Mo3VTe8 (Pmm2)

The starting structure is that of MoTe2 (P6_3/mmc), with 1/4 of the Mo replaced by V in one ordered arrangement.

The geometry is from r2SCAN+rVV10 (our DFT code, 500 eV cutoff) under symmetry constraints. Single-point runs followed with the hybrid HSE06 (our DFT code). Values from rVV10 (our DFT code) follow a separate relaxation.

Computing times, on virtual CPUs of a shared AMD EPYC server
Method | k-points | One run
r2SCAN+rVV10 (our DFT code) | 10×3×6 | 2.6 min on 8 CPUs
rVV10 (our DFT code) | 10×3×6 | 93 s on 4 CPUs
r2SCAN (our DFT code) | 10×3×6 | 2.9 min on 6 CPUs
HSE06 (our DFT code) | 10×3×6 | 7.3 min on 16 CPUs
PBEsol+DMFT (w2dynamics) | 10×6×2 | not given
One run is the wall time to compute the 12-atom cell from scratch, at fixed geometry with those k-points, plus any analysis of its bands, orbitals and charges, which differs between methods. DMFT's k-points and times are for primitive cells, which can have fewer atoms, and one run covers its bands and all the iterations of its loop.

r2SCAN+rVV10 tends to overstate a metal's moments. HSE06 tends to make a metal's bands too wide and its moments too large, so a GGA is often nearer to measurement. Bulk Mo3VTe8 was computed with parallel spins. At its relaxed geometry under rVV10, one antiparallel start ends within 15 meV per magnetic atom, so the true order is left open. That test may not hold for r2SCAN+rVV10, which finds much larger moments.

The crystal is orthorhombic (Pmm2). Its primitive cell in fractional coordinates:
a, b, c = 3.549, 14.068, 6.179 Å; α, β, γ = 90°, 90°, 90°
V 0 0.5 0.6635
Mo 0.5 0 0.8345
Mo 0.5 0.5 0.1699
Mo 0 0 0.3347
Te 0.5 0.3755 0.8293
Te 0.5 0.8729 0.1674
Te 0.5 0.1271 0.1674
Te 0.5 0.6245 0.8293
Te 0 0.3732 0.3343
Te 0 0.8729 0.6677
Te 0 0.1271 0.6677
Te 0 0.6268 0.3343

Method | Formation energy (eV/atom) | Spin moment per atom (μB) | Volume per atom (Å³) | Bulk modulus (GPa)
r2SCAN+rVV10 | −0.315 | 0.07 | 25.70 | 37
HSE06 | n/a | 0.08 | n/a | n/a
rVV10 | −0.180 | 0.06 | 26.43 | 38

It has no band gap in r2SCAN+rVV10, and the states at the Fermi level are mainly Mo d and Te p. It has none in HSE06 either. VdW-DF2 in the program VASP disagrees on the volume per atom, giving 29.68 Å³. Dynamical mean-field theory (PBEsol+DMFT in w2dynamics; U = 3.2 eV and J = 0.53 eV on Mo d; U = 4.9 eV and J = 0.64 eV on V d; a static U of 2 eV on Te p) describes the paramagnet at 600 K. Such results depend on U and J, and some true Mott insulators stay metals. The paramagnet is a Fermi liquid. It has a mass enhancement of 1.4 and no large unscreened d moment.

At 0 K, rVV10 finds no imaginary vibration at the zone centre.